Relaxed structures: YFe5

Biaxial strain was applied to YFe5 in the (0001) plane. Positive strain is tensile. The atoms and the rest of the lattice relaxed, so that the only stress is the imposed one.

YFe5 (P6/mmm), -1% biaxial strain in the (0001) plane, spin-polarized, relaxed in PBEsol (VASP):
{"group": "P6/mmm", "cell": {"a": 4.848, "c": 3.903}, "sites": [["Fe", "2c", "1/3", "2/3", 0], ["Fe", "3g", 0, 0.5, 0.5], ["Y", "1a", 0, 0, 0]]}

YFe5 (P6/mmm), -2% biaxial strain in the (0001) plane, spin-polarized, relaxed in PBEsol (VASP):
{"group": "P6/mmm", "cell": {"a": 4.799, "c": 3.928}, "sites": [["Fe", "2c", "1/3", "2/3", 0], ["Fe", "3g", 0, 0.5, 0.5], ["Y", "1a", 0, 0, 0]]}

YFe5 (P6/mmm), -3% biaxial strain in the (0001) plane, spin-polarized, relaxed in PBEsol (VASP):
{"group": "P6/mmm", "cell": {"a": 4.75, "c": 3.955}, "sites": [["Fe", "2c", "1/3", "2/3", 0], ["Fe", "3g", 0, 0.5, 0.5], ["Y", "1a", 0, 0, 0]]}

YFe5 (P6/mmm), -3% biaxial strain in the (0001) plane, other dimensions held, spin-polarized, relaxed in PBEsol (VASP):
{"group": "P6/mmm", "cell": {"a": 4.75, "c": 3.878}, "sites": [["Fe", "2c", "1/3", "2/3", 0], ["Fe", "3g", 0, 0.5, 0.5], ["Y", "1a", 0, 0, 0]]}
